LaNiAl (P-6m2)

This crystal was built from LaPdGa (P-6m2) by replacing Ga by Al, then replacing Pd by Ni.

Our DFT code relaxed the cell in r2SCAN, with our DFT code's soft PAW datasets, plane waves to 500 eV, Gaussian smearing of 0.1 eV. That geometry also served for the hybrid HSE06 (our DFT code) and RPA@r2SCAN (VASP). A copy was also relaxed with PBEsol (GPAW).

Computing times, on virtual CPUs of a shared AMD EPYC server
Method | k-points | One run
r2SCAN (our DFT code) | 9×9×9 | 24 s on 1 CPU
r2SCAN (GPAW) | 9×9×9 | not given
PBEsol (GPAW) | 9×9×9 | not given
rSCAN (VASP) | 9×9×9 | not given
MS-PBEl (VASP) | 9×9×9 | not given
HSE06 (our DFT code) | 7×7×7 | 36 s on 2 CPUs
RPA@r2SCAN (VASP) | n/a | not given
PBEsol+DMFT (w2dynamics) | 16×16×16 | not given
One run is the wall time to compute the 3-atom cell from scratch, at fixed geometry with those k-points, plus any analysis of its bands, orbitals and charges, which differs between methods. The RPA's time for a cell covers about twenty starts of its program, on the primitive cell and several k-meshes, which count as one run. DMFT's k-points and times are for primitive cells, which can have fewer atoms, and one run covers its bands and all the iterations of its loop.

The properties listed below are for a state with no moment on Ni. The RPA's numerical error is about 5 meV per atom in a crystal with a clear gap and 15 in one without, or at times three times that, so it doesn't resolve smaller differences. Its formation energies count from magnetic elements whose own energies can be 0.1 to 0.2 eV per atom off. The Fermi velocity is from interpolated bands, which at times puts it 10 to 20% too low. HSE06 tends to make a metal's bands too wide and its moments too large, so a GGA is often nearer to measurement. The density of states is a broadened average over interpolated bands, and can be 20% or more from the value at the Fermi level itself.

{"space_group": "P-6m2 (No. 187)", "abc_angstrom": [4.297, 4.297, 4.132], "angles": [90, 90, 120], "sites": [["Al", "1f", 0.6667, 0.3333, 0.5], ["Ni", "1d", 0.3333, 0.6667, 0.5], ["La", "1a", 0, 0, 0]]}

Formation energy (eV/atom): r2SCAN gives −0.371, PBEsol gives −0.356, RPA@r2SCAN gives −0.372
Volume per atom (Å³): r2SCAN gives 22.03, PBEsol gives 21.19
Density of states at E_F (states/eV per atom): r2SCAN gives 0.85, HSE06 gives 0.69, PBEsol gives 0.96
Mean Fermi velocity (10⁵ m/s): r2SCAN gives 3.9, HSE06 gives 4.7, PBEsol gives 3.6

It has no band gap in r2SCAN. It has none in HSE06 either. The machine-learned potential SevenNet-0 has no result, as it relaxes the crystal to another structure. Dynamical mean-field theory (PBEsol+DMFT in w2dynamics; U = 8.5 eV and J = 0.93 eV on Ni d; no 4f states) describes the paramagnet at 600 K. Such results depend on U and J. The paramagnet is a Fermi liquid. It has a mass enhancement of 1.1 and no large unscreened d moment.

At 0 K, local-orbital optB88-vdW in the program SIESTA finds it unstable against strain.